Relaxed structures: MgMnRhPt

Films of MgMnRhPt with (110) faces were cut to different thicknesses. Each has the bulk's composition, and bare surfaces. The in-plane lattice was held at the bulk's, and all atoms relaxed.

The (110) surface of MgMnRhPt (F-43m), 4.3 Å film, spin-polarized, relaxed in PBEsol:
8
Lattice="6.1075 0 0 0 4.3187 0 0 0 15.1594" pbc="T T F"
Mg 3.054 2.159 6.129
Mn 6.095 2.159 6.532
Pt 1.4 0 6.671
Rh 4.72 0 6.726
Rh 1.667 2.159 8.434
Pt 4.454 2.159 8.489
Mn 3.041 0 8.627
Mg 0 0 9.03

The (110) surface of MgMnRhPt (F-43m), 6.5 Å film, spin-polarized, relaxed in PBEsol:
12
Lattice="6.1075 0 0 0 4.3187 0 0 0 17.3187" pbc="T T F"
Mg 3.053 2.159 6.205
Pt 1.518 0 6.619
Rh 4.588 0 6.64
Mn 6.098 2.159 6.571
Mn 3.066 0 8.659
Mg 6.106 0 8.659
Rh 1.62 2.159 8.659
Pt 4.499 2.159 8.659
Pt 1.518 0 10.699
Rh 4.588 0 10.679
Mn 6.098 2.159 10.747
Mg 3.053 2.159 11.114

The (110) surface of MgMnRhPt (F-43m), 8.6 Å film, spin-polarized, relaxed in PBEsol:
16
Lattice="6.1075 0 0 0 4.3187 0 0 0 19.4781" pbc="T T F"
Mg 3.052 2.159 6.194
Mn 6.096 2.159 6.473
Pt 1.488 0 6.644
Rh 4.627 0 6.663
Rh 1.551 2.159 8.573
Pt 4.559 2.159 8.59
Mn 3.061 0 8.683
Mg 6.104 0 8.764
Mg 3.05 2.159 10.714
Mn 0.007 2.159 10.795
Pt 1.506 0 10.888
Rh 4.604 0 10.905
Rh 1.573 2.159 12.815
Pt 4.542 2.159 12.834
Mn 3.042 0 13.005
Mg 6.105 0 13.284
